Crystal record: BaGdCl5 (C2/c)

The starting structure is Materials Project mp-29538.

VASP relaxed the atoms and the lattice in PBE+U, with PBE PAW potentials (Cl, Ba_sv_GW, Gd), a 520 eV cutoff, Gaussian smearing of 0.05 eV, U = 6 eV on Gd f and 4×4×3 k-points along the computed cell's own vectors. The spins are collinear and spin–orbit coupling is left out, so no moment has an orbital part. An atom's moment is the part within a sphere round it, so the atoms' moments needn't add up to the cell's. In a test, a search of spin orders like the one below ended with antiparallel spins for three in four known antiferromagnets, and with parallel ones for seven in eight ferromagnets.

Computing times, on virtual CPUs of a shared Intel Xeon server
Method | k-points | Work | Runs | Total CPU time
PBE+U (VASP) | 4×4×3 | 1 cell of 14 atoms, relaxed | 6 | 12 h
A total includes any relaxation, mostly from another method's geometry, and further runs for band edges, spin states, other properties or references, whose cells and meshes can differ.

The PBE+U formation energy is against the pure elements, each relaxed by the same method. It includes the fitted corrections of Wang et al. (2021) that the Materials Project uses: −0.614 eV for each Cl. In a test on known compounds, such values lay typically 0.05 eV per atom from measured enthalpies, and over 0.18 in one case of ten. It doesn't show whether the crystal is stable against other compounds.

The crystal is monoclinic, C2/c (No. 15), with a = 5.554 Å, b = 19.488 Å, c = 6.934 Å, β = 93.5°. These and the sites are of the conventional cell, and the computed one has 14 atoms.

Element | Site | Position | Spin moment in PBE+U (μB)
Cl | 4e | 0, 0.3739, 1/4 | −0.01
Cl | 8f | 0.2418, 0.0333, 0.0982 | −0.02
Cl | 8f | 0.0068, 0.1885, 0.4991 | −0.01
Ba | 4e | 0, 0.6728, 1/4 | 0.00
Gd | 4e | 0, 0.0765, 3/4 | 6.85

Property | Method and value
Net spin moment of the 14-atom cell | PBE+U gives 14.00 μB
Formation energy | PBE+U gives −2.853 eV/atom
Volume | PBE+U gives 26.75 Å³ per atom

In PBE+U the state given has parallel spins, and a gap at the computed k-points. Its spins started with sizes of 7 μB on Gd. The crystal was first relaxed from a start with parallel spins, and two other patterns of signs were then tried at that geometry. The first state is the one given. The nearest other had antiparallel spins that cancel, and lay within 1 meV per atom of Gd of it, above or below. So small a difference leaves the true order open. The relaxation kept the symmetry of the atoms and their starting spins. Any distortions of under 0.02 Å were then averaged out.